Relaxed structures: SrRuZnP

One point defect at a time was put into SrRuZnP: Zn vacancy; Sr vacancy; Ru vacancy. The perfect cell has 32 atoms. Its lattice was held, and the atoms relaxed.

SrRuZnP (P4/nmm), relaxed in PBEsol:
{"group": "P4/nmm", "origin": 2, "cell": {"a": 3.943, "c": 11.033}, "sites": [["P", "2c", 0.25, 0.25, 0.8907], ["Ru", "2a", 0.25, 0.75, 0], ["Sr", "2c", 0.25, 0.25, 0.2471], ["Zn", "2b", 0.25, 0.75, 0.5]]}

SrRuZnP (P4/nmm), relaxed in r2SCAN+rVV10:
{"group": "P4/nmm", "origin": 2, "cell": {"a": 3.954, "c": 11.14}, "sites": [["P", "2c", 0.25, 0.25, 0.8921], ["Ru", "2a", 0.25, 0.75, 0], ["Sr", "2c", 0.25, 0.25, 0.2475], ["Zn", "2b", 0.25, 0.75, 0.5]]}

A neutral Zn vacancy in SrRuZnP (P4/nmm), 32-atom cell, relaxed in r2SCAN:
{"group": "I-4m2", "cell": {"a": 7.937, "c": 22.43}, "sites": [["P", "8i", 0, 0.2497, 0.0533], ["P", "8i", 0, 0.2506, 0.5534], ["Ru", "2a", 0, 0, 0], ["Ru", "2b", 0, 0, 0.5], ["Ru", "4f", 0, 0.5, 0.5], ["Ru", "8g", 0.2498, 0.2498, 0], ["Sr", "8i", 0, 0.2483, 0.8751], ["Sr", "8i", 0, 0.2497, 0.3779], ["Zn", "2c", 0, 0.5, 0.25], ["Zn", "4e", 0, 0, 0.2506], ["Zn", "8h", 0.2285, 0.2715, 0.25]]}

A neutral Zn vacancy in SrRuZnP (P4/nmm), 32-atom cell, relaxed in PBEsol:
{"group": "I-4m2", "cell": {"a": 7.886, "c": 22.065}, "sites": [["P", "8i", 0, 0.2495, 0.8047], ["P", "8i", 0, 0.2504, 0.3046], ["Ru", "2c", 0, 0.5, 0.25], ["Ru", "2d", 0, 0.5, 0.75], ["Ru", "4e", 0, 0, 0.25], ["Ru", "8h", 0.2498, 0.2502, 0.25], ["Sr", "8i", 0, 0.2501, 0.6275], ["Sr", "8i", 0, 0.2511, 0.1249], ["Zn", "2b", 0, 0, 0.5], ["Zn", "4f", 0, 0.5, 0.5006], ["Zn", "8g", 0.2307, 0.2307, 0.5]]}

A neutral Zn vacancy in SrRuZnP (P4/nmm), 32-atom cell, relaxed in r2SCAN+rVV10:
{"group": "I-4m2", "cell": {"a": 7.907, "c": 22.281}, "sites": [["P", "8i", 0, 0.2493, 0.804], ["P", "8i", 0, 0.2505, 0.304], ["Ru", "2c", 0, 0.5, 0.25], ["Ru", "2d", 0, 0.5, 0.75], ["Ru", "4e", 0, 0, 0.25], ["Ru", "8h", 0.2497, 0.2503, 0.25], ["Sr", "8i", 0, 0.2502, 0.6274], ["Sr", "8i", 0, 0.251, 0.1243], ["Zn", "2b", 0, 0, 0.5], ["Zn", "4f", 0, 0.5, 0.5008], ["Zn", "8g", 0.2288, 0.2288, 0.5]]}

A neutral Sr vacancy in SrRuZnP (P4/nmm), 32-atom cell, relaxed in r2SCAN:
{"group": "I4mm", "cell": {"a": 7.937, "c": 22.43}, "sites": [["P", "2a", 0, 0, 0.4439], ["P", "2a", 0, 0, 0.948], ["P", "4b", 0, 0.5, 0.4464], ["P", "8c", 0.2483, 0.2483, 0.5526], ["Ru", "8d", 0, 0.2488, 0.4985], ["Ru", "8d", 0, 0.25, 0.0006], ["Sr", "2a", 0, 0, 0.6223], ["Sr", "4b", 0, 0.5, 0.1235], ["Sr", "8c", 0.2488, 0.2488, 0.8769], ["Zn", "8d", 0, 0.2467, 0.75], ["Zn", "8d", 0, 0.2501, 0.252]]}

A neutral Sr vacancy in SrRuZnP (P4/nmm), 32-atom cell, relaxed in PBEsol:
{"group": "I4mm", "cell": {"a": 7.886, "c": 22.065}, "sites": [["P", "2a", 0, 0, 0.443], ["P", "2a", 0, 0, 0.9468], ["P", "4b", 0, 0.5, 0.4453], ["P", "8c", 0.2486, 0.2486, 0.554], ["Ru", "8d", 0, 0.2489, 0.4987], ["Ru", "8d", 0, 0.25, 0.0007], ["Sr", "2a", 0, 0, 0.6228], ["Sr", "4b", 0, 0.5, 0.1239], ["Sr", "8c", 0.2491, 0.2491, 0.8766], ["Zn", "8d", 0, 0.2478, 0.2514], ["Zn", "8d", 0, 0.2478, 0.75]]}

A neutral Sr vacancy in SrRuZnP (P4/nmm), 32-atom cell, relaxed in r2SCAN+rVV10:
{"group": "I4mm", "cell": {"a": 7.907, "c": 22.281}, "sites": [["P", "2a", 0, 0, 0.4436], ["P", "2a", 0, 0, 0.9474], ["P", "4b", 0, 0.5, 0.4459], ["P", "8c", 0.2485, 0.2485, 0.5534], ["Ru", "8d", 0, 0.2488, 0.4987], ["Ru", "8d", 0, 0.2499, 0.0007], ["Sr", "2a", 0, 0, 0.623], ["Sr", "4b", 0, 0.5, 0.1242], ["Sr", "8c", 0.249, 0.249, 0.8764], ["Zn", "8d", 0, 0.2472, 0.75], ["Zn", "8d", 0, 0.248, 0.2513]]}

A neutral Ru vacancy in SrRuZnP (P4/nmm), 32-atom cell, relaxed in r2SCAN:
{"group": "I-4m2", "cell": {"a": 7.937, "c": 22.43}, "sites": [["P", "8i", 0, 0.2489, 0.0536], ["P", "8i", 0, 0.2526, 0.5529], ["Ru", "2b", 0, 0, 0.5], ["Ru", "4f", 0, 0.5, 0.0035], ["Ru", "8g", 0.2466, 0.2466, 0], ["Sr", "8i", 0, 0.2479, 0.8781], ["Sr", "8i", 0, 0.2483, 0.3756], ["Zn", "2c", 0, 0.5, 0.25], ["Zn", "2d", 0, 0.5, 0.75], ["Zn", "4e", 0, 0, 0.2502], ["Zn", "8h", 0.2477, 0.2523, 0.75]]}

A neutral Ru vacancy in SrRuZnP (P4/nmm), 32-atom cell, relaxed in PBEsol:
{"group": "I-4m2", "cell": {"a": 7.886, "c": 22.065}, "sites": [["P", "8i", 0, 0.2463, 0.0544], ["P", "8i", 0, 0.2528, 0.5541], ["Ru", "2b", 0, 0, 0.5], ["Ru", "4f", 0, 0.5, 0.004], ["Ru", "8g", 0.247, 0.247, 0], ["Sr", "8i", 0, 0.2483, 0.8779], ["Sr", "8i", 0, 0.2483, 0.3757], ["Zn", "2c", 0, 0.5, 0.25], ["Zn", "2d", 0, 0.5, 0.75], ["Zn", "4e", 0, 0, 0.2502], ["Zn", "8h", 0.248, 0.252, 0.75]]}

A neutral Ru vacancy in SrRuZnP (P4/nmm), 32-atom cell, relaxed in r2SCAN+rVV10:
{"group": "I-4m2", "cell": {"a": 7.907, "c": 22.281}, "sites": [["P", "8i", 0, 0.2485, 0.0544], ["P", "8i", 0, 0.2529, 0.5534], ["Ru", "2b", 0, 0, 0.5], ["Ru", "4f", 0, 0.5, 0.0037], ["Ru", "8g", 0.2463, 0.2463, 0], ["Sr", "8i", 0, 0.2482, 0.3752], ["Sr", "8i", 0, 0.2482, 0.8775], ["Zn", "2c", 0, 0.5, 0.25], ["Zn", "2d", 0, 0.5, 0.75], ["Zn", "4e", 0, 0, 0.2502], ["Zn", "8h", 0.2478, 0.2522, 0.75]]}
